Relaxed structures: Hf3S5Te

One point defect at a time was put into Hf3S5Te: Te vacancy; S-on-Te antisite; Hf vacancy. The perfect cell has 54 atoms. Its lattice was held, and the atoms relaxed.

Hf3S5Te (P31m), relaxed in r2SCAN+D3(BJ):
{"group": "P31m", "cell": {"a": 6.379, "c": 6.232}, "sites": [["Hf", "3c", 0, 0.6593, 0.9901], ["S", "2b", "1/3", "2/3", 0.2189], ["S", "3c", 0, 0.328, 0.7667], ["Te", "1a", 0, 0, 0.292]]}

Hf3S5Te (P31m), relaxed in rVV10:
{"group": "P31m", "cell": {"a": 6.445, "c": 6.2}, "sites": [["Hf", "3c", 0, 0.3408, 0.9897], ["S", "2b", "1/3", "2/3", 0.2231], ["S", "3c", 0, 0.6719, 0.7623], ["Te", "1a", 0, 0, 0.2979]]}

A neutral Te vacancy in Hf3S5Te (P31m), 54-atom cell, relaxed in r2SCAN+D3(BJ):
{"group": "R3m", "cell": {"a": 11.049, "c": 37.393}, "sites": [["Hf", "9b", 0.2086, 0.4173, 0.839], ["Hf", "9b", 0.2192, 0.4384, 0.4981], ["Hf", "9b", 0.2197, 0.4393, 0.0024], ["Hf", "9b", 0.2197, 0.4394, 0.6693], ["Hf", "9b", 0.2197, 0.4395, 0.3348], ["Hf", "9b", 0.2204, 0.4407, 0.1677], ["S", "9b", 0.104, 0.208, 0.8729], ["S", "9b", 0.1064, 0.2129, 0.204], ["S", "9b", 0.1088, 0.2176, 0.7057], ["S", "9b", 0.1091, 0.2182, 0.0401], ["S", "9b", 0.1099, 0.2199, 0.3727], ["S", "9b", 0.1109, 0.2218, 0.5378], ["S", "18c", 0.0006, 0.3324, 0.964], ["S", "18c", 0.01, 0.3409, 0.7961], ["Te", "3a", 0, 0, 0.2855], ["Te", "3a", 0, 0, 0.4505], ["Te", "3a", 0, 0, 0.6177], ["Te", "3a", 0, 0, 0.7821], ["Te", "3a", 0, 0, 0.9523]]}

A neutral Te vacancy in Hf3S5Te (P31m), 54-atom cell, relaxed in rVV10:
{"group": "R3m", "cell": {"a": 11.162, "c": 37.202}, "sites": [["Hf", "9b", 0.209, 0.4181, 0.8388], ["Hf", "9b", 0.2191, 0.4381, 0.498], ["Hf", "9b", 0.2196, 0.4392, 0.0025], ["Hf", "9b", 0.2196, 0.4393, 0.3347], ["Hf", "9b", 0.2198, 0.4395, 0.6697], ["Hf", "9b", 0.2205, 0.4409, 0.1678], ["S", "9b", 0.1044, 0.2087, 0.8735], ["S", "9b", 0.1065, 0.2129, 0.2047], ["S", "9b", 0.1087, 0.2173, 0.7063], ["S", "9b", 0.1092, 0.2183, 0.0411], ["S", "9b", 0.11, 0.22, 0.3734], ["S", "9b", 0.1109, 0.2219, 0.5386], ["S", "18c", 0.0006, 0.3321, 0.9634], ["S", "18c", 0.0096, 0.3408, 0.7953], ["Te", "3a", 0, 0, 0.2845], ["Te", "3a", 0, 0, 0.4496], ["Te", "3a", 0, 0, 0.6166], ["Te", "3a", 0, 0, 0.7812], ["Te", "3a", 0, 0, 0.9515]]}

A neutral S-on-Te antisite in Hf3S5Te (P31m), 54-atom cell, relaxed in r2SCAN+D3(BJ):
{"group": "R3m", "cell": {"a": 11.049, "c": 37.393}, "sites": [["Hf", "9b", 0.2193, 0.4386, 0.1673], ["Hf", "9b", 0.2196, 0.4391, 0.0022], ["Hf", "9b", 0.2197, 0.4394, 0.3351], ["Hf", "9b", 0.22, 0.44, 0.5008], ["Hf", "9b", 0.22, 0.4401, 0.6693], ["Hf", "9b", 0.2219, 0.111, 0.1668], ["S", "3a", 0, 0, 0.129], ["S", "9b", 0.1089, 0.2178, 0.7058], ["S", "9b", 0.1092, 0.2184, 0.0399], ["S", "9b", 0.1095, 0.219, 0.5377], ["S", "9b", 0.1096, 0.2192, 0.3726], ["S", "9b", 0.1102, 0.2204, 0.2053], ["S", "9b", 0.1102, 0.2204, 0.8711], ["S", "18c", 0.0002, 0.3325, 0.9641], ["S", "18c", 0.0025, 0.3351, 0.7958], ["Te", "3a", 0, 0, 0.2852], ["Te", "3a", 0, 0, 0.4506], ["Te", "3a", 0, 0, 0.618], ["Te", "3a", 0, 0, 0.7838], ["Te", "3a", 0, 0, 0.952]]}

A neutral S-on-Te antisite in Hf3S5Te (P31m), 54-atom cell, relaxed in rVV10:
{"group": "R3m", "cell": {"a": 11.162, "c": 37.202}, "sites": [["Hf", "9b", 0.2192, 0.4384, 0.1675], ["Hf", "9b", 0.2195, 0.439, 0.0023], ["Hf", "9b", 0.2196, 0.4393, 0.3351], ["Hf", "9b", 0.2201, 0.4402, 0.5011], ["Hf", "9b", 0.2202, 0.4403, 0.6696], ["Hf", "9b", 0.222, 0.111, 0.1665], ["S", "3a", 0, 0, 0.128], ["S", "9b", 0.1088, 0.2177, 0.7065], ["S", "9b", 0.1093, 0.2186, 0.0409], ["S", "9b", 0.1095, 0.219, 0.5385], ["S", "9b", 0.1096, 0.2192, 0.3733], ["S", "9b", 0.11, 0.22, 0.2058], ["S", "9b", 0.1105, 0.221, 0.8718], ["S", "18c", 0.0001, 0.3322, 0.9634], ["S", "18c", 0.0021, 0.3347, 0.7951], ["Te", "3a", 0, 0, 0.2842], ["Te", "3a", 0, 0, 0.4497], ["Te", "3a", 0, 0, 0.6169], ["Te", "3a", 0, 0, 0.783], ["Te", "3a", 0, 0, 0.9511]]}

A neutral Hf vacancy in Hf3S5Te (P31m), 54-atom cell, spin-polarized, relaxed in r2SCAN+D3(BJ) (doubtful: the cell, or its vacuum, may be too small for this result):
53
Lattice="0 11.0494 0 9.569 -5.5247 0 -6.3794 0 -12.4645" pbc="T T T"
Hf 2.06 0 -12.381
Hf -0.929 5.525 -12.276
Hf 2.094 -3.592 -12.245
Hf -4.414 3.616 -12.169
Hf 2.094 3.592 -12.245
Hf -4.414 7.433 -12.169
S -2.302 0 -11.478
S 0.86 -1.784 -11.034
S -5.37 1.809 -10.979
S 0.86 1.784 -11.034
S -2.152 3.708 -10.96
S -2.152 7.341 -10.96
S -5.37 9.24 -10.979
S -5.444 5.525 -10.895
S 1.111 5.525 -10.872
Te 0.013 0 -8.073
Te -3.148 5.525 -8.066
Te 3.235 5.525 -8.059
S 3.217 -1.846 -7.615
S -3.138 1.841 -7.612
S 3.217 1.846 -7.615
S 0.037 3.682 -7.601
S 0.037 7.367 -7.601
S -3.138 9.208 -7.612
Hf 5.324 -1.886 -6.2
Hf 2.2 0 -6.197
Hf -1.049 1.886 -6.169
Hf 5.324 1.886 -6.2
Hf 2.143 3.646 -6.181
Hf -0.976 5.525 -6.181
Hf 5.412 5.525 -6.193
Hf 2.143 7.403 -6.181
Hf -1.049 9.163 -6.169
S 4.285 -3.717 -4.811
S 1.085 -1.807 -4.787
S -2.042 0 -4.77
S 4.32 0 -4.813
S 1.085 1.807 -4.787
S -2.116 3.72 -4.787
S 4.285 3.717 -4.811
S 1.134 5.525 -4.784
S -2.116 7.33 -4.787
Te 6.301 0 -1.9
Te 3.286 5.525 -1.819
Te 0.228 0 -1.595
S 3.251 2.734 -1.636
S 3.251 8.315 -1.636
S 6.484 -3.78 -1.327
S -0.054 3.698 -1.284
S 6.484 3.78 -1.327
S -0.054 7.351 -1.284
Hf 5.118 -1.921 -0.078
Hf 5.118 1.921 -0.078

A neutral Hf vacancy in Hf3S5Te (P31m), 54-atom cell, spin-polarized, relaxed in rVV10 (doubtful):
53
Lattice="0 11.1625 0 9.667 -5.5812 0 -6.4447 0 -12.4006" pbc="T T T"
Hf 2.126 -3.636 -12.251
Hf 2.087 0 -12.294
Hf 2.126 3.636 -12.251
Hf -0.934 5.581 -12.192
Hf -4.455 3.646 -12.1
Hf -4.455 7.516 -12.1
S -2.345 0 -11.36
S 0.879 -1.823 -10.957
S 0.879 1.823 -10.957
S -5.432 1.797 -10.931
S -2.183 3.748 -10.866
S -2.183 7.415 -10.866
S -5.432 9.365 -10.931
S -5.491 5.581 -10.801
S 1.146 5.581 -10.817
Te 0.012 0 -8.077
Te -3.174 5.581 -8.051
Te 3.277 5.581 -8.055
S 3.256 -1.869 -7.604
S -3.166 1.858 -7.592
S 3.256 1.869 -7.604
S 0.04 3.724 -7.584
S 0.04 7.438 -7.584
S -3.166 9.304 -7.592
Hf 5.381 -1.903 -6.159
Hf 2.224 0 -6.175
Hf 5.381 1.903 -6.159
Hf 5.477 5.581 -6.152
Hf -1.054 1.91 -6.138
Hf 2.167 3.681 -6.145
Hf -0.984 5.581 -6.134
Hf 2.167 7.481 -6.145
Hf -1.054 9.252 -6.138
S 4.331 -3.757 -4.759
S 4.362 0 -4.763
S 4.331 3.757 -4.759
S 1.1 -1.82 -4.738
S -2.045 0 -4.704
S 1.1 1.82 -4.738
S -2.133 3.755 -4.728
S 1.155 5.581 -4.73
S -2.133 7.408 -4.728
Te 6.35 0 -1.909
Te 3.314 5.581 -1.829
Te 0.204 0 -1.649
S 3.264 2.701 -1.635
S 3.264 8.461 -1.635
S 6.502 -3.817 -1.352
S 6.502 3.817 -1.352
S -0.049 3.768 -1.309
S -0.049 7.395 -1.309
Hf 5.176 -1.922 -0.047
Hf 5.176 1.922 -0.047
